Relaxed structures: Y2BiO2

In Y2BiO2, one Y atom in 10 was replaced by In or Re. All runs used one cell of 25 atoms, in which the atoms and the lattice relaxed.

In substituting for Y in Y2BiO2 (I4/mmm), 1 in 10, relaxed in r2SCAN:
{"group": "I4", "cell": {"a": 8.632, "c": 13.534}, "sites": [["Bi", "2a", 0, 0, 0.3992], ["Bi", "8c", 0.0928, 0.3043, 0.9028], ["In", "2a", 0, 0, 0.0622], ["O", "4b", 0, 0.5, 0.1504], ["O", "8c", 0.0995, 0.8002, 0.6504], ["O", "8c", 0.0998, 0.8002, 0.1493], ["Y", "2a", 0, 0, 0.7314], ["Y", "8c", 0.0997, 0.2977, 0.2299], ["Y", "8c", 0.1011, 0.3004, 0.5691]]}

In substituting for Y in Y2BiO2 (I4/mmm), 1 in 10, relaxed in PBEsol:
{"group": "I4", "cell": {"a": 8.565, "c": 13.401}, "sites": [["Bi", "2a", 0, 0, 0.3994], ["Bi", "8c", 0.0949, 0.3031, 0.9028], ["In", "2a", 0, 0, 0.0591], ["O", "4b", 0, 0.5, 0.1504], ["O", "8c", 0.0992, 0.8001, 0.6505], ["O", "8c", 0.1, 0.7998, 0.1496], ["Y", "2a", 0, 0, 0.7319], ["Y", "8c", 0.0997, 0.2977, 0.2305], ["Y", "8c", 0.1012, 0.3003, 0.5688]]}

In substituting for Y in Y2BiO2 (I4/mmm), 1 in 10, relaxed in r2SCAN+D3(BJ)-ATM:
{"group": "I4", "cell": {"a": 8.604, "c": 13.447}, "sites": [["Bi", "2a", 0, 0, 0.3992], ["Bi", "8c", 0.0938, 0.3026, 0.9027], ["In", "2a", 0, 0, 0.0621], ["O", "4b", 0, 0.5, 0.1505], ["O", "8c", 0.0996, 0.8002, 0.6503], ["O", "8c", 0.0996, 0.8004, 0.1492], ["Y", "2a", 0, 0, 0.732], ["Y", "8c", 0.0999, 0.2978, 0.2307], ["Y", "8c", 0.1011, 0.3004, 0.5684]]}

Re substituting for Y in Y2BiO2 (I4/mmm), 1 in 10, spin-polarized, relaxed in r2SCAN:
{"group": "I4", "cell": {"a": 8.613, "c": 13.023}, "sites": [["Bi", "2a", 0, 0, 0.3976], ["Bi", "8c", 0.0921, 0.2746, 0.9104], ["O", "4b", 0, 0.5, 0.1569], ["O", "8c", 0.0926, 0.8086, 0.1415], ["O", "8c", 0.1057, 0.8006, 0.6489], ["Re", "2a", 0, 0, 0.0637], ["Y", "2a", 0, 0, 0.7338], ["Y", "8c", 0.096, 0.3017, 0.564], ["Y", "8c", 0.1036, 0.2951, 0.233]]}

Re substituting for Y in Y2BiO2 (I4/mmm), 1 in 10, spin-polarized, relaxed in PBEsol:
{"group": "I4", "cell": {"a": 8.54, "c": 12.866}, "sites": [["Bi", "2a", 0, 0, 0.5982], ["Bi", "8c", 0.0926, 0.2758, 0.1103], ["O", "4b", 0, 0.5, 0.3569], ["O", "8c", 0.0927, 0.8088, 0.3406], ["O", "8c", 0.1056, 0.8005, 0.8492], ["Re", "2a", 0, 0, 0.2632], ["Y", "2a", 0, 0, 0.9349], ["Y", "8c", 0.0958, 0.3016, 0.7634], ["Y", "8c", 0.1033, 0.2952, 0.434]]}

Re substituting for Y in Y2BiO2 (I4/mmm), 1 in 10, spin-polarized, relaxed in r2SCAN+D3(BJ)-ATM:
{"group": "I4", "cell": {"a": 8.584, "c": 12.951}, "sites": [["Bi", "2a", 0, 0, 0.3979], ["Bi", "8c", 0.0923, 0.2758, 0.9101], ["O", "4b", 0, 0.5, 0.157], ["O", "8c", 0.0925, 0.8088, 0.1413], ["O", "8c", 0.1057, 0.8006, 0.649], ["Re", "2a", 0, 0, 0.0632], ["Y", "2a", 0, 0, 0.7344], ["Y", "8c", 0.0959, 0.3016, 0.5635], ["Y", "8c", 0.1036, 0.2952, 0.2338]]}
